CaZnGeBi2 (P-6m2)

This crystal was derived from CaZnGeAs2 (P-6m2; itself made from CaIn2P2 by substitution) by replacing As by Bi.

Method
The geometry is from r2SCAN+rVV10 (VASP, 500 eV cutoff) under symmetry constraints.

Computing times, on virtual CPUs of a shared Intel Xeon server
Method | k-points | One run
r2SCAN+rVV10 (VASP) | 9×9×2 | 3.4 min on 16 CPUs
LAK (VASP) | 9×9×2 | 60 min on 2 CPUs
One run is the wall time to compute the 10-atom cell from scratch, at fixed geometry with those k-points, plus any analysis of its bands, orbitals and charges, which differs between methods.

A machine-learned potential finds that this structure, once disturbed, distorts and gains at least 51 meV per atom. The density of states is a broadened average over interpolated bands, and can be 20% or more from the value at the Fermi level itself.

Structure
data_CaZnGeBi2
_symmetry_space_group_name_H-M 'P-6m2'
_symmetry_Int_Tables_number 187
_cell_length_a 4.428
_cell_length_b 4.428
_cell_length_c 17.76
_cell_angle_alpha 90
_cell_angle_beta 90
_cell_angle_gamma 120
loop_
_atom_site_label
_atom_site_fract_x
_atom_site_fract_y
_atom_site_fract_z
Ca1 0 0 0.2735
Zn1 0.3333 0.6667 0.4275
Ge1 0.6667 0.3333 0.076
Bi1 0.6667 0.3333 0.3808
Bi2 0.3333 0.6667 0.1492

Properties
Property | r2SCAN+rVV10
Formation energy (eV/atom) | −0.132
Volume per atom (Å³) | 30.15
Density of states at E_F (states/eV per atom) | 0.39

It has no band gap in r2SCAN+rVV10.